Relaxed structures: TiNb3CN3

In TiNb3CN3, one C atom in 4 was replaced by Si, P or S. All runs used one cell of 32 atoms, in which the atoms and the lattice relaxed.

Si substituting for C in TiNb3CN3 (Pm-3m), 1 in 4, relaxed in r2SCAN:
{"group": "Im-3m", "cell": {"a": 8.898}, "sites": [["C", "6b", 0, 0, 0.5], ["N", "24h", 0, 0.2512, 0.2512], ["Nb", "12d", 0, 0.25, 0.5], ["Nb", "12e", 0, 0, 0.2707], ["Si", "2a", 0, 0, 0], ["Ti", "8c", 0.25, 0.25, 0.25]]}

Si substituting for C in TiNb3CN3 (Pm-3m), 1 in 4, relaxed in PBEsol:
{"group": "Im-3m", "cell": {"a": 8.835}, "sites": [["C", "6b", 0, 0, 0.5], ["N", "24h", 0, 0.2509, 0.2509], ["Nb", "12d", 0, 0.25, 0.5], ["Nb", "12e", 0, 0, 0.2701], ["Si", "2a", 0, 0, 0], ["Ti", "8c", 0.25, 0.25, 0.25]]}

P substituting for C in TiNb3CN3 (Pm-3m), 1 in 4, relaxed in r2SCAN:
{"group": "Im-3m", "cell": {"a": 8.894}, "sites": [["C", "6b", 0, 0, 0.5], ["N", "24h", 0, 0.2501, 0.2501], ["Nb", "12d", 0, 0.25, 0.5], ["Nb", "12e", 0, 0, 0.2731], ["P", "2a", 0, 0, 0], ["Ti", "8c", 0.25, 0.25, 0.25]]}

P substituting for C in TiNb3CN3 (Pm-3m), 1 in 4, relaxed in PBEsol:
{"group": "Im-3m", "cell": {"a": 8.829}, "sites": [["C", "6b", 0, 0, 0.5], ["N", "24h", 0, 0.2503, 0.2503], ["Nb", "12d", 0, 0.25, 0.5], ["Nb", "12e", 0, 0, 0.2715], ["P", "2a", 0, 0, 0], ["Ti", "8c", 0.25, 0.25, 0.25]]}

S substituting for C in TiNb3CN3 (Pm-3m), 1 in 4, relaxed in r2SCAN:
{"group": "Im-3m", "cell": {"a": 8.895}, "sites": [["C", "6b", 0, 0, 0.5], ["N", "24h", 0, 0.2483, 0.2483], ["Nb", "12d", 0, 0.25, 0.5], ["Nb", "12e", 0, 0, 0.2765], ["S", "2a", 0, 0, 0], ["Ti", "8c", 0.25, 0.25, 0.25]]}

S substituting for C in TiNb3CN3 (Pm-3m), 1 in 4, relaxed in PBEsol:
{"group": "Im-3m", "cell": {"a": 8.829}, "sites": [["C", "6b", 0, 0, 0.5], ["N", "24h", 0, 0.2487, 0.2487], ["Nb", "12d", 0, 0.25, 0.5], ["Nb", "12e", 0, 0, 0.2749], ["S", "2a", 0, 0, 0], ["Ti", "8c", 0.25, 0.25, 0.25]]}
